Relaxed structures: Sr2HfMnO6

Hydrostatic pressure was applied to Sr2HfMnO6. The atoms and the lattice relaxed at each pressure.

Sr2HfMnO6 (P4/mmm), at 5 GPa, spin-polarized, not the ground state, relaxed in PBEsol (VASP):
{"group": "P4/mmm", "cell": {"a": 3.952, "c": 7.729}, "sites": [["Hf", "1b", 0, 0, 0.5], ["Mn", "1a", 0, 0, 0], ["O", "2e", 0, 0.5, 0.5], ["O", "2f", 0, 0.5, 0], ["O", "2g", 0, 0, 0.2354], ["Sr", "2h", 0.5, 0.5, 0.2339]]}

Sr2HfMnO6 (P4/mmm), at 10 GPa, spin-polarized, not the ground state, relaxed in PBEsol (VASP):
{"group": "P4/mmm", "cell": {"a": 3.92, "c": 7.669}, "sites": [["Hf", "1b", 0, 0, 0.5], ["Mn", "1a", 0, 0, 0], ["O", "2e", 0, 0.5, 0.5], ["O", "2f", 0, 0.5, 0], ["O", "2g", 0, 0, 0.2356], ["Sr", "2h", 0.5, 0.5, 0.2345]]}

Sr2HfMnO6 (P4/mmm), at 15 GPa, spin-polarized, not the ground state, relaxed in PBEsol (VASP):
{"group": "P4/mmm", "cell": {"a": 3.891, "c": 7.616}, "sites": [["Hf", "1b", 0, 0, 0.5], ["Mn", "1a", 0, 0, 0], ["O", "2e", 0, 0.5, 0.5], ["O", "2f", 0, 0.5, 0], ["O", "2g", 0, 0, 0.2356], ["Sr", "2h", 0.5, 0.5, 0.2351]]}

Sr2HfMnO6 (P4/mmm), at 20 GPa, spin-polarized, not the ground state, relaxed in PBEsol (VASP):
{"group": "P4/mmm", "cell": {"a": 3.865, "c": 7.567}, "sites": [["Hf", "1b", 0, 0, 0.5], ["Mn", "1a", 0, 0, 0], ["O", "2e", 0, 0.5, 0.5], ["O", "2f", 0, 0.5, 0], ["O", "2g", 0, 0, 0.2357], ["Sr", "2h", 0.5, 0.5, 0.2356]]}
